Relaxed structures: PtAgPb

Shear strain was applied to PtAgPb between [010] and [100]. The strain is the decrease of the right angle between them, in hundredths of a radian. Indices refer to the conventional cell of the ordered crystal (Imma). Only the atoms relaxed in the strained cells.

PtAgPb (Imma), unstable to distortion according to a learned potential, relaxed in LDA (VASP):
{"group": "Imma", "cell": {"a": 5.532, "b": 5.628, "c": 7.398}, "sites": [["Ag", "4a", 0, 0, 0], ["Pb", "4e", 0, 0.25, 0.6105], ["Pt", "4c", 0.25, 0.25, 0.25]]}

PtAgPb (Imma), +0.75% shear strain between [010] and [100], relaxed in LDA (VASP):
{"group": "C2/c", "cell": {"a": 7.861, "b": 7.4, "c": 5.532, "beta": 134.3}, "sites": [["Ag", "4d", 0.25, 0.25, 0.5], ["Pb", "4e", 0, 0.1395, 0.75], ["Pt", "4b", 0, 0.5, 0]]}

PtAgPb (Imma), +1.5% shear strain between [010] and [100], relaxed in LDA (VASP):
{"group": "C2/c", "cell": {"a": 7.831, "b": 7.4, "c": 5.532, "beta": 134.08}, "sites": [["Ag", "4d", 0.25, 0.25, 0.5], ["Pb", "4e", 0, 0.1395, 0.75], ["Pt", "4b", 0, 0.5, 0]]}

PtAgPb (Imma), +2.25% shear strain between [010] and [100], relaxed in LDA (VASP):
{"group": "C2/c", "cell": {"a": 7.802, "b": 7.4, "c": 5.532, "beta": 133.86}, "sites": [["Ag", "4d", 0.25, 0.25, 0.5], ["Pb", "4e", 0, 0.1395, 0.75], ["Pt", "4b", 0, 0.5, 0]]}
